Trigonal TlSrSeBr from first principles

TlSrSeBr was modelled from KSrSeBr (R3m) by replacing K by Tl.

Structure relaxed by r2SCAN in the program VASP. Also run on that structure: G0W0@HSE06 (VASP).

Computing times, on virtual CPUs of a shared Intel Xeon server
Method | k-points | One run
r2SCAN (VASP) | 8×8×8 | 2.3 min on 1 CPU
SCAN (VASP) | 8×8×8 | 3.8 min on 1 CPU
MVS (VASP) | 8×8×8 | 2.5 min on 1 CPU
HSE06 (VASP) | 4×4×4 | 5.2 min on 2 CPUs
G0W0@HSE06 (VASP) | 3×3×3 | 7.6 min on 16 CPUs
evGW0@r2SCAN (VASP) | 3×3×3 | 6.9 min on 8 CPUs
G0W0+BSE (VASP) | 6×6×6 | 8.7 min on 16 CPUs
One run is the wall time to compute the 4-atom cell from scratch, at fixed geometry with those k-points, plus any analysis of its bands, orbitals and charges, which differs between methods. The time of a method with +BSE in its name includes its semilocal bands and screening, but not the run whose gap it borrows.

The G0W0@HSE06 k-mesh misses a band edge, which was reached by a step of 0.33 eV along the r2SCAN bands. Spin-orbit coupling is left out of the properties listed below, though the crystal holds Tl. The formation energy's elemental references include the Br2 molecule. For the thermal conductivity, force constants were fitted to randomly displaced supercells, with k-meshes of their own, for the phonons' Boltzmann equation with three-phonon, four-phonon and isotope scattering. The crystal is perfect, ordered and at its 0 K volume, and conduction and scattering by electrons are left out. With r2SCAN or PBEsol, half of about 90 measured crystals came within a fifth and nine in ten within a factor of 2, not counting the softest and most anharmonic, for which no value is given. Heat that tunnels between modes is added, by Wigner's formula. Where no program gave Born charges under r2SCAN, PBEsol's were used, which in eleven tests changed a value by up to 4%. A learned potential lacks long-range dipole forces, and is typically 10 to 25% from DFT.

Property | r2SCAN | G0W0@HSE06
Band gap (eV) | 2.74 | 3.73
Formation energy (eV/atom) | −1.717 | n/a
Volume per atom (Å³) | 34.82 | n/a
Mean lattice thermal conductivity at 300 K (W/(m K)) | 1.01 | n/a

In r2SCAN the gap is direct; the valence edge is mainly Se p, Tl s and Br p. The self-consistent evGW0@r2SCAN in the program VASP gives a band gap of 3.75 eV. Excitons were added by the Bethe-Salpeter equation (G0W0+BSE, in VASP), on r2SCAN bands moved rigidly to the gap of G0W0@HSE06. The equation's k-mesh and limited bands can put its refractive index 5% off, or 10% near the absorption edge. Too narrow a borrowed gap puts the excitons too low by as much, and an index too high. In G0W0+BSE, the mean refractive index at 589 nm is 2.36.

At 0 K, r2SCAN finds no imaginary vibration at the zone centre.

The crystal is trigonal (R3m). Its primitive cell in POSCAR format:
TlSrSeBr
1.0
4.468 0 0
-2.234 -3.8694 0
0 2.5796 -8.055
Tl Se Br Sr
1 1 1 1
Direct
0.0084 0.0168 0.0252
0.7506 0.5012 0.2519
0.2261 0.4522 0.6784
0.486 0.9719 0.4579